Crystal record: ZrNb4Mn5 (P4/mmm)

The starting structure is a calculated one from the Alexandria database (agm006121521).

How was it computed?
Structure relaxed by PBEsol in our DFT code. Also run on that structure: the hybrid HSE06 (our DFT code). Relaxed separately: the machine-learned potential MACE-MPA-0 and r2SCAN (our DFT code).

Computing times, on virtual CPUs of a shared AMD EPYC server
Method | k-points | One run
PBEsol (our DFT code) | 10×10×2 | 37 s on 1 CPU
r2SCAN (our DFT code) | 10×10×2 | 36 s on 1 CPU
MS-PBEl (VASP) | 10×10×2 | not given
HSE06 (our DFT code) | 10×10×2 | 38 s on 6 CPUs
MACE-MPA-0 | n/a | under 1 s on 1 CPU
PBEsol+DMFT (w2dynamics) | 12×12×2 | not given
One run is the wall time to compute the 10-atom cell from scratch, at fixed geometry with those k-points, plus any analysis of its bands, orbitals and charges, which differs between methods. DMFT's k-points and times are for primitive cells, which can have fewer atoms, and one run covers its bands and all the iterations of its loop.

The properties listed below are for a state with no moment on Mn. The formation energy's elemental references include antiferromagnetic fcc Mn. HSE06 tends to make a metal's bands too wide and its moments too large, so a GGA is often nearer to measurement. The density of states is a broadened average over interpolated bands, and can be 20% or more from the value at the Fermi level itself.

Where are the atoms?
The crystal is tetragonal (P4/mmm). Its primitive cell in POSCAR format:
ZrNb4Mn5
1.0
3.0454 0 0
0 3.0454 0
0 0 15.2894
Mn Zr Nb
5 1 4
Direct
0.5 0.5 0.5
0.5 0.5 0.1089
0.5 0.5 0.8911
0.5 0.5 0.3038
0.5 0.5 0.6962
0 0 0
0 0 0.2027
0 0 0.7973
0 0 0.401
0 0 0.599

What does the calculation predict?
Property | PBEsol | HSE06 | MACE-MPA-0 | r2SCAN
Formation energy (eV/atom) | −0.139 | n/a | −0.138 | 0.023
Volume per atom (Å³) | 14.18 | n/a | 14.80 | 14.54
Bulk modulus (GPa) | 221 | n/a | 203 | 214
Density of states at E_F (states/eV per atom) | 0.60 | 0.24 | n/a | 0.40
Shear modulus (GPa) | 86 | n/a | 74 | 99
Debye temperature from elasticity (K) | 435 | n/a | 406 | 467
Highest phonon at Γ (cm⁻¹) | 301 | n/a | 266 | 312

It has no band gap in PBEsol, and the states at the Fermi level are mainly Mn d. It has none in HSE06 either. Dynamical mean-field theory (PBEsol+DMFT in w2dynamics; U = 6 eV and J = 0.76 eV on Mn d; U = 3 eV and J = 0.48 eV on Nb d) describes the paramagnet at 600 K. Such results depend on U and J. The paramagnet is a Fermi liquid. It has a mass enhancement of 1.3 and no large unscreened d moment.

What is known of its stability?
At 0 K, PBEsol finds no imaginary vibration at the zone centre.